Relaxed structures: TaVC

In TaVC, every Ta atom was replaced by Ti, Nb or Hf. Each began in the structure of TaVC, and the atoms and the lattice relaxed within its symmetry.

TiVC (P3m1), relaxed in PBE (VASP):
{"group": "P3m1", "cell": {"a": 2.962, "c": 4.71}, "sites": [["C", "1a", 0, 0, 0.0108], ["Ti", "1c", "2/3", "1/3", 0.745], ["V", "1b", "1/3", "2/3", 0.2442]]}

TiVC (P3m1), relaxed in r2SCAN (VASP):
{"group": "P3m1", "cell": {"a": 2.956, "c": 4.693}, "sites": [["C", "1a", 0, 0, 0.0119], ["Ti", "1c", "2/3", "1/3", 0.7427], ["V", "1b", "1/3", "2/3", 0.2454]]}

HfVC (P3m1), spin-polarized, relaxed in r2SCAN (VASP):
{"group": "P3m1", "cell": {"a": 3.091, "c": 4.896}, "sites": [["C", "1a", 0, 0, 0.0234], ["Hf", "1c", "2/3", "1/3", 0.7417], ["V", "1b", "1/3", "2/3", 0.2349]]}

HfVC (P3m1), held on the lattice of TaVC, relaxed in PBE (VASP):
{"group": "P3m1", "cell": {"a": 3.025, "c": 4.743}, "sites": [["C", "1a", 0, 0, 0.0252], ["Hf", "1c", "2/3", "1/3", 0.7329], ["V", "1b", "1/3", "2/3", 0.2419]]}

HfVC (P3m1), held on the lattice of TaVC, relaxed in r2SCAN (VASP):
{"group": "P3m1", "cell": {"a": 3.013, "c": 4.728}, "sites": [["C", "1a", 0, 0, 0.0254], ["Hf", "1c", "2/3", "1/3", 0.7316], ["V", "1b", "1/3", "2/3", 0.2429]]}
